Relaxed structures: Sn3CuO4

In a sheet of Sn3CuO4, one O atom in 16 (next to 4 Sn) was replaced by F or P. All runs used one cell of 32 atoms, in which the atoms and the in-plane lattice relaxed.

A sheet of Sn3CuO4, relaxed in r2SCAN:
32
Lattice="7.8041 7.293 0 -7.8041 7.293 0 0 0 15.4194" pbc="T T F"
Sn 0 1.749 6.514
Sn -3.902 5.544 6.514
Sn 0 5.544 6.514
Sn 3.902 5.544 6.514
Sn -3.902 9.042 6.514
Sn 0 9.042 6.514
Sn 3.902 9.042 6.514
Sn 0 12.837 6.514
O -5.853 5.514 7.615
O -1.951 5.514 7.615
O 1.951 5.514 7.615
O 5.853 5.514 7.615
O -5.853 9.072 7.615
O -1.951 9.072 7.615
O 1.951 9.072 7.615
O 5.853 9.072 7.615
O -3.902 3.647 7.676
O 0 3.647 7.676
O 3.902 3.647 7.676
O 0 10.94 7.676
O 0 0 7.826
O -3.902 7.293 7.826
O 0 7.293 7.826
O 3.902 7.293 7.826
Cu -1.951 3.647 7.899
Cu 1.951 3.647 7.899
Cu -1.951 10.94 7.899
Cu 1.951 10.94 7.899
Sn -5.853 7.293 8.925
Sn -1.951 7.293 8.925
Sn 1.951 7.293 8.925
Sn 5.853 7.293 8.925

A sheet of Sn3CuO4, relaxed in PBEsol:
32
Lattice="7.8071 7.2977 0 -7.8071 7.2977 0 0 0 15.4194" pbc="T T F"
Sn 0 1.745 6.509
Sn -3.904 5.553 6.509
Sn 0 5.553 6.509
Sn 3.904 5.553 6.509
Sn -3.904 9.043 6.509
Sn 0 9.043 6.509
Sn 3.904 9.043 6.509
Sn 0 12.85 6.509
O -5.855 5.51 7.618
O -1.952 5.51 7.618
O 1.952 5.51 7.618
O 5.855 5.51 7.618
O -5.855 9.085 7.618
O -1.952 9.085 7.618
O 1.952 9.085 7.618
O 5.855 9.085 7.618
O -3.904 3.649 7.668
O 0 3.649 7.668
O 3.904 3.649 7.668
O 0 10.946 7.668
O 0 0 7.84
O -3.904 7.298 7.84
O 0 7.298 7.84
O 3.904 7.298 7.84
Cu -1.952 3.649 7.884
Cu 1.952 3.649 7.884
Cu -1.952 10.946 7.884
Cu 1.952 10.946 7.884
Sn -5.855 7.298 8.938
Sn -1.952 7.298 8.938
Sn 1.952 7.298 8.938
Sn 5.855 7.298 8.938

A sheet of Sn3CuO4, relaxed in HSE06:
32
Lattice="7.8494 7.2864 0 -7.8494 7.2864 0 0 0 15.4194" pbc="T T F"
Sn 0 1.744 6.525
Sn -3.925 5.542 6.525
Sn 0 5.542 6.525
Sn 3.925 5.542 6.525
Sn -3.925 9.031 6.525
Sn 0 9.031 6.525
Sn 3.925 9.031 6.525
Sn 0 12.828 6.525
O -5.887 5.511 7.608
O -1.962 5.511 7.608
O 1.962 5.511 7.608
O 5.887 5.511 7.608
O -5.887 9.062 7.608
O -1.962 9.062 7.608
O 1.962 9.062 7.608
O 5.887 9.062 7.608
O -3.925 3.643 7.675
O 0 3.643 7.675
O 3.925 3.643 7.675
O 0 10.93 7.675
O 0 0 7.833
O -3.925 7.286 7.833
O 0 7.286 7.833
O 3.925 7.286 7.833
Cu -1.962 3.643 7.894
Cu 1.962 3.643 7.894
Cu -1.962 10.93 7.894
Cu 1.962 10.93 7.894
Sn -5.887 7.286 8.916
Sn -1.962 7.286 8.916
Sn 1.962 7.286 8.916
Sn 5.887 7.286 8.916

F substituting for O (next to 4 Sn) in a sheet of Sn3CuO4, 1 in 16, relaxed in r2SCAN:
32
Lattice="8.0571 7.0967 0 -8.0571 7.0967 0 0 0 15.4194" pbc="T T F"
Sn 0 5.383 6.403
Sn 0 8.811 6.403
Sn -4.056 5.382 6.52
Sn 4.056 5.382 6.52
Sn -4.056 8.811 6.52
Sn 4.056 8.811 6.52
Sn 0 1.727 6.619
Sn 0 12.466 6.619
O -2.029 5.416 7.438
O 2.029 5.416 7.438
O -2.029 8.777 7.438
O 2.029 8.777 7.438
O -4.029 3.548 7.709
O 4.029 3.548 7.709
O 0 3.597 7.656
O -6.113 5.447 7.681
O 6.113 5.447 7.681
O 0 7.097 7.735
O -6.113 8.746 7.681
O 6.113 8.746 7.681
O 0 10.596 7.656
Cu -2.012 3.562 7.885
Cu 2.012 3.562 7.885
O -4.011 7.097 7.887
O 4.011 7.097 7.887
Cu -2.012 10.632 7.885
Cu 2.012 10.632 7.885
F 0 0 8.229
Sn -1.95 7.097 8.819
Sn 1.95 7.097 8.819
Sn -5.818 7.097 9.047
Sn 5.818 7.097 9.047

F substituting for O (next to 4 Sn) in a sheet of Sn3CuO4, 1 in 16, relaxed in PBEsol:
32
Lattice="8.0866 7.0709 0 -8.0866 7.0709 0 0 0 15.4194" pbc="T T F"
Sn 0 5.362 6.386
Sn 0 8.78 6.386
Sn -4.078 5.367 6.516
Sn 4.078 5.367 6.516
Sn -4.078 8.774 6.516
Sn 4.078 8.774 6.516
Sn 0 1.697 6.633
Sn 0 12.444 6.633
O -2.035 5.388 7.421
O 2.035 5.388 7.421
O -2.035 8.754 7.421
O 2.035 8.754 7.421
O -4.043 3.535 7.712
O 4.043 3.535 7.712
O 0 3.581 7.655
O -6.132 5.425 7.687
O 6.132 5.425 7.687
O 0 7.071 7.735
O -6.132 8.717 7.687
O 6.132 8.717 7.687
O 0 10.561 7.655
Cu -2.019 3.547 7.859
Cu 2.019 3.547 7.859
O -4.017 7.071 7.907
O 4.017 7.071 7.907
Cu -2.019 10.595 7.859
Cu 2.019 10.595 7.859
F 0 0 8.308
Sn -1.951 7.071 8.82
Sn 1.951 7.071 8.82
Sn -5.829 7.071 9.07
Sn 5.829 7.071 9.07

F substituting for O (next to 4 Sn) in a sheet of Sn3CuO4, 1 in 16, relaxed in HSE06:
32
Lattice="8.1074 7.1063 0 -8.1074 7.1063 0 0 0 15.4194" pbc="T T F"
Sn 0 5.393 6.418
Sn 0 8.82 6.418
Sn -4.071 5.39 6.528
Sn 4.071 5.39 6.528
Sn -4.071 8.822 6.528
Sn 4.071 8.822 6.528
Sn 0 1.728 6.633
Sn 0 12.484 6.633
O -2.041 5.424 7.439
O 2.041 5.424 7.439
O -2.041 8.789 7.439
O 2.041 8.789 7.439
O 0 3.601 7.647
O 0 10.612 7.647
O -4.054 3.553 7.698
O 4.054 3.553 7.698
O -6.15 5.455 7.674
O 6.15 5.455 7.674
O 0 7.106 7.744
O -6.15 8.758 7.674
O 6.15 8.758 7.674
Cu -2.025 3.564 7.884
Cu 2.025 3.564 7.884
O -4.034 7.106 7.885
O 4.034 7.106 7.885
Cu -2.025 10.648 7.884
Cu 2.025 10.648 7.884
F 0 0 8.247
Sn -1.963 7.106 8.81
Sn 1.963 7.106 8.81
Sn -5.849 7.106 9.031
Sn 5.849 7.106 9.031

P substituting for O (next to 4 Sn) in a sheet of Sn3CuO4, 1 in 16, relaxed in r2SCAN:
32
Lattice="7.7889 7.4808 0 -7.7889 7.4808 0 0 0 15.4194" pbc="T T F"
Sn 0 5.453 6.443
Sn -3.758 5.614 6.417
Sn 3.758 5.614 6.417
Sn -3.758 9.348 6.417
Sn 3.758 9.348 6.417
Sn 0 9.508 6.443
Sn 0 1.662 6.757
Sn 0 13.3 6.757
O 0 7.481 7.42
O -3.536 7.481 7.505
O 3.536 7.481 7.505
O -3.894 3.74 7.643
O 3.894 3.74 7.643
O -1.834 5.474 7.637
O 1.834 5.474 7.637
O -5.568 5.737 7.648
O 5.568 5.737 7.648
O -5.568 9.225 7.648
O 5.568 9.225 7.648
O -1.834 9.488 7.637
O 1.834 9.488 7.637
O 0 3.534 7.745
O 0 11.428 7.745
Cu -1.987 3.607 7.917
Cu 1.987 3.607 7.917
Cu -1.987 11.355 7.917
Cu 1.987 11.355 7.917
P 0 0 8.735
Sn -1.765 7.481 8.741
Sn 1.765 7.481 8.741
Sn -5.231 7.481 9.018
Sn 5.231 7.481 9.018

P substituting for O (next to 4 Sn) in a sheet of Sn3CuO4, 1 in 16, relaxed in PBEsol:
32
Lattice="7.7566 7.5067 0 -7.7566 7.5067 0 0 0 15.4194" pbc="T T F"
Sn 0 5.446 6.441
Sn -3.729 5.614 6.412
Sn 3.729 5.614 6.412
Sn -3.729 9.4 6.412
Sn 3.729 9.4 6.412
Sn 0 9.567 6.441
Sn 0 1.654 6.761
Sn 0 13.36 6.761
O 0 7.507 7.383
O -3.509 7.507 7.47
O 3.509 7.507 7.47
O -5.548 5.755 7.649
O 5.548 5.755 7.649
O -5.548 9.259 7.649
O 5.548 9.259 7.649
O 0 3.537 7.748
O -3.878 3.753 7.656
O 3.878 3.753 7.656
O -1.825 5.477 7.657
O 1.825 5.477 7.657
O -1.825 9.536 7.657
O 1.825 9.536 7.657
O 0 11.476 7.748
Cu -1.975 3.611 7.924
Cu 1.975 3.611 7.924
Cu -1.975 11.402 7.924
Cu 1.975 11.402 7.924
Sn -1.748 7.507 8.732
Sn 1.748 7.507 8.732
P 0 0 8.752
Sn -5.188 7.507 9.008
Sn 5.188 7.507 9.008

P substituting for O (next to 4 Sn) in a sheet of Sn3CuO4, 1 in 16, relaxed in HSE06:
32
Lattice="7.7955 7.5062 0 -7.7955 7.5062 0 0 0 15.4194" pbc="T T F"
Sn -3.762 5.633 6.427
Sn 3.762 5.633 6.427
Sn -3.762 9.38 6.427
Sn 3.762 9.38 6.427
Sn 0 5.469 6.452
Sn 0 9.543 6.452
Sn 0 1.668 6.761
Sn 0 13.344 6.761
O 0 7.506 7.413
O -3.53 7.506 7.49
O 3.53 7.506 7.49
O -1.832 5.481 7.637
O 1.832 5.481 7.637
O -5.564 5.749 7.649
O 5.564 5.749 7.649
O -5.564 9.263 7.649
O 5.564 9.263 7.649
O -1.832 9.532 7.637
O 1.832 9.532 7.637
O 0 3.535 7.749
O -3.898 3.753 7.653
O 3.898 3.753 7.653
O 0 11.477 7.749
Cu -1.99 3.616 7.915
Cu 1.99 3.616 7.915
Cu -1.99 11.397 7.915
Cu 1.99 11.397 7.915
P 0 0 8.717
Sn -1.769 7.506 8.727
Sn 1.769 7.506 8.727
Sn -5.241 7.506 9.018
Sn 5.241 7.506 9.018
